Ir4Au5 (I4/mmm)

This crystal was modelled from Pt4Pd5 (I4/mmm) by replacing Pt by Ir, then replacing Pd by Au.

r2SCAN: meta-GGA DFT (VASP), gave the structure
PBEsol: plane-wave DFT (VASP), relaxed for itself
PET-OMat-S: machine-learned potential, relaxed for itself

Computing times, on virtual CPUs of a shared Intel Xeon server
Method | k-points | One run
r2SCAN (VASP) | 11×11×11 | not given
r2SCAN (GPAW) | 11×11×11 | 17 min on 8 CPUs
PBEsol (VASP) | 11×11×11 | not given
MGGAC (VASP) | 11×11×11 | not given
PET-OMat-S | n/a | under 1 s on 1 CPU
One run is the wall time to compute the 9-atom cell from scratch, at fixed geometry with those k-points, plus any analysis of its bands, orbitals and charges, which differs between methods.

A machine-learned potential finds that this structure, once disturbed, distorts and gains at least 52 meV per atom. The density of states is a broadened average over interpolated bands, and can be 20% or more from the value at the Fermi level itself.

data_Ir4Au5
_symmetry_space_group_name_H-M 'I4/mmm'
_symmetry_Int_Tables_number 139
_cell_length_a 10.349
_cell_length_b 10.349
_cell_length_c 2.747
_cell_angle_alpha 90
_cell_angle_beta 90
_cell_angle_gamma 90
loop_
_atom_site_label
_atom_site_fract_x
_atom_site_fract_y
_atom_site_fract_z
Au1 0 0 0
Au2 0.3337 0.3337 0
Ir1 0 0.3455 0

Property | Method and value
Formation energy (eV/atom) | r2SCAN gives 0.327, PBEsol gives 0.324, PET-OMat-S gives 0.309
Volume per atom (Å³) | r2SCAN gives 16.35, PBEsol gives 15.91, PET-OMat-S gives 16.60
Density of states at E_F (states/eV per atom) | r2SCAN gives 0.74, PBEsol gives 0.79

It has no band gap in r2SCAN, and the states at the Fermi level are mainly Ir d.

At 0 K, PET-OMat-S finds it unstable, with imaginary vibration at the zone centre (down to 58i cm⁻¹). In r2SCAN it is unstable against its elements.